Relaxed structures: HfPtSe4

Biaxial strain was applied to HfPtSe4 in the (100) plane. Positive strain is tensile. Indices refer to the conventional cell of the ordered crystal (P2/m). On the hexagonal axes of the simpler crystal in which Hf and Pt aren't told apart, (100) is of the type {0001}. The atoms and the rest of the lattice relaxed, so that the only stress is the imposed one.

HfPtSe4 (P2/m), -2% biaxial strain in the (100) plane, relaxed in PBE+D3(BJ) (VASP):
{"group": "P2/m", "cell": {"a": 5.977, "b": 3.666, "c": 6.0, "beta": 92.49}, "sites": [["Hf", "1e", 0.5, 0.5, 0], ["Pt", "1a", 0, 0, 0], ["Se", "2m", 0.3218, 0, 0.7262], ["Se", "2n", 0.1525, 0.5, 0.2566]]}

HfPtSe4 (P2/m), -1% biaxial strain in the (100) plane, relaxed in PBE+D3(BJ) (VASP):
{"group": "P2/m", "cell": {"a": 5.946, "b": 3.703, "c": 6.04, "beta": 92.33}, "sites": [["Hf", "1f", 0, 0.5, 0.5], ["Pt", "1a", 0, 0, 0], ["Se", "2m", 0.2729, 0, 0.6783], ["Se", "2n", 0.2552, 0.5, 0.1515]]}

HfPtSe4 (P2/m), +1% biaxial strain in the (100) plane, relaxed in PBE+D3(BJ) (VASP):
{"group": "P2/m", "cell": {"a": 5.839, "b": 3.778, "c": 6.162, "beta": 92.24}, "sites": [["Hf", "1f", 0, 0.5, 0.5], ["Pt", "1a", 0, 0, 0], ["Se", "2m", 0.2714, 0, 0.6793], ["Se", "2n", 0.2526, 0.5, 0.1508]]}

HfPtSe4 (P2/m), +2% biaxial strain in the (100) plane, relaxed in PBE+D3(BJ) (VASP):
{"group": "P2/m", "cell": {"a": 5.775, "b": 3.816, "c": 6.222, "beta": 92.26}, "sites": [["Hf", "1f", 0, 0.5, 0.5], ["Pt", "1a", 0, 0, 0], ["Se", "2m", 0.2714, 0, 0.6797], ["Se", "2n", 0.2518, 0.5, 0.1509]]}

HfPtSe4 (P2/m), +2% biaxial strain in the (100) plane, other dimensions held, relaxed in PBE+D3(BJ) (VASP):
{"group": "P2/m", "cell": {"a": 5.894, "b": 3.816, "c": 6.223, "beta": 92.32}, "sites": [["Hf", "1f", 0, 0.5, 0.5], ["Pt", "1a", 0, 0, 0], ["Se", "2m", 0.2662, 0, 0.6804], ["Se", "2n", 0.2477, 0.5, 0.1507]]}
